Relaxed structures: ZrSn3Se8

The amount of I in ZrSn3Se8 was varied, by putting it in place of one Se atom (next to 3 Sn) in cells of 36, 24 and 12 atoms. In each cell the atoms and the lattice relaxed.

I substituting for Se (next to 3 Sn) in ZrSn3Se8 (P-3m1), 4.17% I, relaxed in r2SCAN+D3(BJ) (VASP):
{"group": "R3", "cell": {"a": 13.303, "c": 19.057}, "sites": [["I", "3a", 0, 0, 0.0975], ["Se", "3a", 0, 0, 0.4158], ["Se", "3a", 0, 0, 0.7474], ["Se", "9b", 0.0001, 0.4987, 0.7485], ["Se", "9b", 0.0008, 0.3394, 0.9149], ["Se", "9b", 0.0009, 0.4978, 0.4151], ["Se", "9b", 0.0014, 0.8308, 0.5825], ["Se", "9b", 0.1636, 0.6679, 0.9182], ["Se", "9b", 0.1663, 0.667, 0.5861], ["Se", "9b", 0.1666, 0.3345, 0.4179], ["Sn", "9b", 0.0004, 0.1755, 0.9944], ["Sn", "9b", 0.0012, 0.1657, 0.3328], ["Sn", "9b", 0.1654, 0.0013, 0.6642], ["Zr", "9b", 0.0048, 0.6698, 0.3386]]}

I substituting for Se (next to 3 Sn) in ZrSn3Se8 (P-3m1), 4.17% I, relaxed in PBE+D3(BJ) (GPAW):
{"group": "R3", "cell": {"a": 13.272, "c": 18.495}, "sites": [["I", "3a", 0, 0, 0.0993], ["Se", "3a", 0, 0, 0.4198], ["Se", "3a", 0, 0, 0.7508], ["Se", "9b", 0.001, 0.4999, 0.7518], ["Se", "9b", 0.0011, 0.3405, 0.911], ["Se", "9b", 0.0012, 0.8287, 0.5789], ["Se", "9b", 0.1612, 0.668, 0.9153], ["Se", "9b", 0.1634, 0.6672, 0.5819], ["Se", "9b", 0.164, 0.3334, 0.752], ["Se", "9b", 0.1665, 0.3347, 0.4226], ["Sn", "9b", 0.0007, 0.1748, 0.9925], ["Sn", "9b", 0.001, 0.1651, 0.3326], ["Sn", "9b", 0.165, 0.001, 0.6636], ["Zr", "9b", 0.0063, 0.6704, 0.3414]]}

I substituting for Se (next to 3 Sn) in ZrSn3Se8 (P-3m1), 6.25% I, spin-polarized, relaxed in r2SCAN+D3(BJ) (VASP):
{"group": "P3m1", "cell": {"a": 7.709, "c": 12.659}, "sites": [["I", "1b", "1/3", "2/3", 0.6447], ["Se", "1b", "1/3", "2/3", 0.1257], ["Se", "1c", "2/3", "1/3", 0.3606], ["Se", "1c", "2/3", "1/3", 0.88], ["Se", "3d", 0.1638, 0.3276, 0.8802], ["Se", "3d", 0.164, 0.3279, 0.3737], ["Se", "3d", 0.3339, 0.167, 0.1282], ["Se", "3d", 0.3389, 0.1695, 0.6193], ["Sn", "3d", 0.001, 0.5005, 0.0022], ["Sn", "3d", 0.5056, 0.0111, 0.4867], ["Zr", "1a", 0, 0, 0.0093], ["Zr", "1a", 0, 0, 0.5089]]}

I substituting for Se (next to 3 Sn) in ZrSn3Se8 (P-3m1), 6.25% I, spin-polarized, relaxed in PBE+D3(BJ) (GPAW):
{"group": "P3m1", "cell": {"a": 7.699, "c": 12.261}, "sites": [["I", "1b", "1/3", "2/3", 0.6483], ["Se", "1b", "1/3", "2/3", 0.1317], ["Se", "1c", "2/3", "1/3", 0.3538], ["Se", "1c", "2/3", "1/3", 0.8744], ["Se", "3d", 0.1613, 0.3225, 0.3678], ["Se", "3d", 0.1615, 0.3231, 0.8753], ["Se", "3d", 0.3327, 0.1664, 0.1344], ["Se", "3d", 0.3384, 0.1692, 0.6249], ["Sn", "3d", 0.0018, 0.5009, 0.0018], ["Sn", "3d", 0.5051, 0.0102, 0.4847], ["Zr", "1a", 0, 0, 0.0126], ["Zr", "1a", 0, 0, 0.5129]]}

I substituting for Se (next to 3 Sn) in ZrSn3Se8 (P-3m1), 12.5% I, relaxed in r2SCAN+D3(BJ) (VASP):
{"group": "P3m1", "cell": {"a": 7.758, "c": 6.464}, "sites": [["I", "1b", "1/3", "2/3", 0.2902], ["Se", "1c", "2/3", "1/3", 0.7325], ["Se", "3d", 0.1621, 0.3242, 0.7628], ["Se", "3d", 0.3395, 0.1698, 0.2396], ["Sn", "3d", 0.5058, 0.0117, 0.9802], ["Zr", "1a", 0, 0, 0.0294]]}

I substituting for Se (next to 3 Sn) in ZrSn3Se8 (P-3m1), 12.5% I, relaxed in PBE+D3(BJ) (GPAW):
{"group": "P3m1", "cell": {"a": 7.739, "c": 6.29}, "sites": [["I", "1b", "1/3", "2/3", 0.7031], ["Se", "1c", "2/3", "1/3", 0.2802], ["Se", "3d", 0.1586, 0.3172, 0.246], ["Se", "3d", 0.3406, 0.1703, 0.7498], ["Sn", "3d", 0.5054, 0.0107, 0.0237], ["Zr", "1a", 0, 0, 0.9585]]}
